Relaxed structures: WMoSe4

Biaxial strain was applied to WMoSe4 in the (010) plane. Positive strain is tensile. Indices refer to the conventional cell of the ordered crystal (Pmmn). On the hexagonal axes of the simpler crystal in which Mo and W aren't told apart, (010) is of the type {0001}. The atoms and the rest of the lattice relaxed, so that the only stress is the imposed one.

WMoSe4 (Pmmn), -0.5% biaxial strain in the (010) plane, relaxed in PBE+D3(BJ) (VASP):
{"group": "Pmmn", "origin": 2, "cell": {"a": 3.264, "b": 12.781, "c": 5.654}, "sites": [["Mo", "2a", 0.25, 0.25, 0.5824], ["Se", "4e", 0.25, 0.1181, 0.9162], ["Se", "4e", 0.25, 0.618, 0.5829], ["W", "2b", 0.25, 0.75, 0.9157]]}

WMoSe4 (Pmmn), +0.5% biaxial strain in the (010) plane, relaxed in PBE+D3(BJ) (VASP):
{"group": "Pmmn", "origin": 2, "cell": {"a": 3.296, "b": 12.73, "c": 5.711}, "sites": [["Mo", "2a", 0.25, 0.25, 0.5824], ["Se", "4e", 0.25, 0.1185, 0.9163], ["Se", "4e", 0.25, 0.6184, 0.583], ["W", "2b", 0.25, 0.75, 0.9156]]}

WMoSe4 (Pmmn), +1% biaxial strain in the (010) plane, relaxed in PBE+D3(BJ) (VASP):
{"group": "Pmmn", "origin": 2, "cell": {"a": 3.313, "b": 12.705, "c": 5.739}, "sites": [["Mo", "2a", 0.25, 0.25, 0.5824], ["Se", "4e", 0.25, 0.1188, 0.9164], ["Se", "4e", 0.25, 0.6186, 0.5831], ["W", "2b", 0.25, 0.75, 0.9155]]}

WMoSe4 (Pmmn), +1% biaxial strain in the (010) plane, other dimensions held, relaxed in PBE+D3(BJ) (VASP):
{"group": "Pmmn", "origin": 2, "cell": {"a": 3.313, "b": 12.755, "c": 5.739}, "sites": [["Mo", "2a", 0.25, 0.25, 0.5824], ["Se", "4e", 0.25, 0.1192, 0.9164], ["Se", "4e", 0.25, 0.6191, 0.5831], ["W", "2b", 0.25, 0.75, 0.9155]]}
